Crystal record: Hf4GaGeB2 (P-6m2)

This crystal was modelled from Hf4GaGeC2 (P-6m2) by replacing C by B.

Method
The geometry is from r2SCAN (our DFT code, 500 eV cutoff) under symmetry constraints. Values from the hybrid HSE06 (our DFT code), PBEsol (our DFT code) and the machine-learned potential PET-MAD-S 1.6 follow a separate relaxation.

Computing times, on virtual CPUs of a shared AMD EPYC server
Method | k-points | One run
r2SCAN (our DFT code) | 13×13×3 | 70 s on 1 CPU
PBEsol (our DFT code) | 13×13×3 | 39 s on 1 CPU
rSCAN (VASP) | 13×13×3 | not given
OFR2 (VASP) | 13×13×3 | not given
HSE06 (our DFT code) | 11×11×3 | 62 s on 8 CPUs
PET-MAD-S 1.6 | n/a | under 1 s on 1 CPU
One run is the wall time to compute the 8-atom cell from scratch, at fixed geometry with those k-points, plus any analysis of its bands, orbitals and charges, which differs between methods.

HSE06 tends to make a metal's bands too wide and its moments too large, so a GGA is often nearer to measurement. The density of states is a broadened average over interpolated bands, and can be 20% or more from the value at the Fermi level itself.

Properties
Property | Method and value
Formation energy (eV/atom) | r2SCAN gives −0.572, HSE06 gives −0.580, PBEsol gives −0.539, PET-MAD-S 1.6 gives −0.572
Volume per atom (Å³) | r2SCAN gives 17.26, HSE06 gives 17.41, PBEsol gives 16.87, PET-MAD-S 1.6 gives 17.15
Bulk modulus (GPa) | r2SCAN gives 124, PBEsol gives 124, PET-MAD-S 1.6 gives 118
Density of states at E_F (states/eV per atom) | r2SCAN gives 0.42, HSE06 gives 0.31, PBEsol gives 0.52
Shear modulus (GPa) | r2SCAN gives 82, PBEsol gives 78, PET-MAD-S 1.6 gives 74
Debye temperature from elasticity (K) | r2SCAN gives 356, PBEsol gives 345, PET-MAD-S 1.6 gives 338

It has no band gap in r2SCAN. It has none in HSE06 either.

Stability
At 0 K, PBEsol finds no imaginary vibration at the zone centre, though PET-MAD-S 1.6 finds it unstable, with imaginary vibration in a supercell of 32 atoms (down to 66i cm⁻¹).

Structure
{"space_group": "P-6m2 (No. 187)", "abc_angstrom": [3.393, 3.393, 13.85], "angles": [90, 90, 120], "sites": [["B", "2h", 0.3333, 0.6667, 0.2554], ["Ga", "1e", 0.6667, 0.3333, 0], ["Ge", "1b", 0, 0, 0.5], ["Hf", "2i", 0.6667, 0.3333, 0.3494], ["Hf", "2g", 0, 0, 0.162]]}